Sn3Ge3S3TeSe2 (Cm)

This crystal was modelled from SnGeSTe (Cm; itself made from GeTe by substitution) by replacing 66.7% of the Te by Se in an ordered pattern.

r2SCAN: meta-GGA DFT (our DFT code), gave the structure
HSE06: hybrid DFT (VASP), at the r2SCAN geometry
PBEsol: plane-wave DFT (our DFT code), relaxed for itself

Computing times, on virtual CPUs of a shared Intel Xeon server
Method | k-points | One run
r2SCAN (our DFT code) | 4×4×4 | 2.4 min on 2 CPUs
PBEsol (our DFT code) | 4×4×4 | 1.8 min on 1 CPU
LAK (VASP) | 4×4×4 | not given
LMBJ (VASP) | 4×4×4 | not given
CAM-B3LYP (VASP) | 2×2×2 | not given
HSE06 (VASP) | 2×2×2 | not given
One run is the wall time to compute the 12-atom cell from scratch, at fixed geometry with those k-points, plus any analysis of its bands, orbitals and charges, which differs between methods.

Spin-orbit coupling is left out of the properties listed below, though the crystal holds Te. The formation energy's elemental references include the S8 molecule.

The crystal is monoclinic (Cm). Its primitive cell in POSCAR format:
Sn3Ge3S3TeSe2
1.0
6.9765 0.0075 -0.1467
-3.4945 -6.0394 0.0827
-1.3266 2.0204 -7.2959
S Ge Sn Se Te
3 3 3 2 1
Direct
0.5901 0.9214 0.7286
0.9127 0.5654 0.7297
0.2688 0.2427 0.7286
0.3516 0.6547 0.0134
0.6984 0.351 0.0044
0.002 0.0043 0.0134
0.1947 0.8474 0.5413
0.5273 0.5121 0.5406
0.8594 0.18 0.5406
0.7449 0.7327 0.192
0.0801 0.3976 0.192
0.4171 0.0697 0.2126

Property | Method and value
Band gap (eV) | r2SCAN gives 0.44, HSE06 gives 0.61
Formation energy (eV/atom) | r2SCAN gives −0.260, PBEsol gives −0.318
Volume per atom (Å³) | r2SCAN gives 25.69, PBEsol gives 23.63
Bulk modulus (GPa) | PBEsol gives 46

In r2SCAN the gap is indirect; the conduction edge is mainly Sn p and Ge p. CAM-B3LYP typically makes a semiconductor's gap 2.5 eV too wide. The hybrid CAM-B3LYP in the program VASP disagrees on the band gap, giving 2.79 eV. The machine-learned potential PET-MAD-S 1.6 disagrees on the bulk modulus, giving 27 GPa.

The polar vibrations of monochalcogenides of Ge, Sn or Pb are sensitive to the pseudopotential, the basis and, with a narrow gap or none, the k-mesh. Under one functional, two programs can differ on them by tens of cm⁻¹, and even on whether the cell is stable, so a difference between methods needn't come from the functional. At 0 K, r2SCAN finds no imaginary vibration at the zone centre.